Tetragonal Cd2PCl from first principles

This crystal was modelled from Mn2PCl (P4mm; itself made from FeS by substitution) by replacing Mn by Cd.

rev-vdW-DF2: plane-wave DFT (VASP), gave the structure
r2SCAN: meta-GGA DFT (VASP), at the rev-vdW-DF2 geometry
PBE: plane-wave DFT (Quantum ESPRESSO), at the rev-vdW-DF2 geometry

Computing times, on virtual CPUs of a shared server
Method | k-points | One run
rev-vdW-DF2 (VASP) | 10×10×4 | not given
PBE (Quantum ESPRESSO) | 10×10×4 | 2.5 min on 4 CPUs
r2SCAN (VASP) | 10×10×4 | not given
One run is the wall time to compute the 8-atom cell from scratch, at fixed geometry with those k-points, plus any analysis of its bands, orbitals and charges, which differs between methods.

The cell's proportions changed by 37% as it relaxed. The formation energy's elemental references include orthorhombic P.

Band gap (eV): rev-vdW-DF2 gives 1.03, r2SCAN gives 1.43, PBE gives 1.16
Formation energy (eV/atom): rev-vdW-DF2 gives −0.345
Volume per atom (Å³): rev-vdW-DF2 gives 24.20
Harmonic-mean electron mass (m_e): rev-vdW-DF2 gives 0.244

In rev-vdW-DF2 the valence edge is mainly P p; the conduction edge is mainly Cd s. Local-orbital LDA in the program SIESTA disagrees on the volume per atom, giving 22.12 Å³.

The crystal is tetragonal (P4mm). Its 8-atom cell in POSCAR format:
Cd2PCl
1.0
4.6346 0 0
0 4.6346 0
0 0 9.015
P Cl Cd
2 2 4
Direct
0 0 0.3608
0 0 0.8608
0.5 0.5 0.1723
0.5 0.5 0.6723
0.5 0 0.9834
0 0.5 0.9834
0.5 0 0.4834
0 0.5 0.4834

Cd has 2 Cl at 2.88 and 2 P at 2.57 Å.